Relaxed structures: Li2SrNb2O7

Biaxial strain was applied to Li2SrNb2O7 in the (001) plane. Positive strain is tensile. The atoms and the rest of the lattice relaxed, so that the only stress is the imposed one.

Li2SrNb2O7 (Cmcm), -1.5% biaxial strain in the (001) plane, relaxed in PBE (Quantum ESPRESSO):
{"group": "Cmcm", "cell": {"a": 17.964, "b": 5.549, "c": 5.679}, "sites": [["Li", "8e", 0.238, 0.5, 0], ["Nb", "8g", 0.1164, 0.2459, 0.25], ["O", "4c", 0, 0.2967, 0.25], ["O", "8e", 0.0954, 0, 0], ["O", "8e", 0.1179, 0.5, 0], ["O", "8g", 0.2198, 0.2155, 0.25], ["Sr", "4c", 0, 0.2531, 0.75]]}

Li2SrNb2O7 (Cmcm), -0.75% biaxial strain in the (001) plane, relaxed in PBE (Quantum ESPRESSO):
{"group": "Cmcm", "cell": {"a": 18.101, "b": 5.591, "c": 5.65}, "sites": [["Li", "8e", 0.2378, 0.5, 0], ["Nb", "8g", 0.1158, 0.2458, 0.25], ["O", "4c", 0, 0.2975, 0.25], ["O", "8e", 0.0948, 0, 0], ["O", "8e", 0.1175, 0.5, 0], ["O", "8g", 0.2185, 0.2145, 0.25], ["Sr", "4c", 0, 0.2538, 0.75]]}

Li2SrNb2O7 (Cmcm), +0.75% biaxial strain in the (001) plane, relaxed in PBE (Quantum ESPRESSO):
{"group": "Cmcm", "cell": {"a": 18.374, "b": 5.676, "c": 5.595}, "sites": [["Li", "8e", 0.238, 0.5, 0], ["Nb", "8g", 0.1148, 0.2458, 0.75], ["O", "4c", 0, 0.2981, 0.75], ["O", "8e", 0.094, 0, 0], ["O", "8e", 0.1165, 0.5, 0], ["O", "8g", 0.2162, 0.2137, 0.75], ["Sr", "4c", 0, 0.2553, 0.25]]}

Li2SrNb2O7 (Cmcm), +1.5% biaxial strain in the (001) plane, relaxed in PBE (Quantum ESPRESSO):
{"group": "Cmcm", "cell": {"a": 18.511, "b": 5.718, "c": 5.569}, "sites": [["Li", "8e", 0.2382, 0.5, 0], ["Nb", "8g", 0.1143, 0.2459, 0.75], ["O", "4c", 0, 0.2979, 0.75], ["O", "8e", 0.0937, 0, 0], ["O", "8e", 0.1159, 0.5, 0], ["O", "8g", 0.2151, 0.2141, 0.75], ["Sr", "4c", 0, 0.2561, 0.25]]}

Li2SrNb2O7 (Cmcm), +1.5% biaxial strain in the (001) plane, other dimensions held, relaxed in PBE (Quantum ESPRESSO):
{"group": "Cmcm", "cell": {"a": 18.511, "b": 5.718, "c": 5.622}, "sites": [["Li", "8e", 0.2382, 0.5, 0], ["Nb", "8g", 0.114, 0.2461, 0.75], ["O", "4c", 0, 0.297, 0.75], ["O", "8e", 0.0939, 0, 0], ["O", "8e", 0.1155, 0.5, 0], ["O", "8g", 0.2148, 0.2148, 0.75], ["Sr", "4c", 0, 0.2556, 0.25]]}
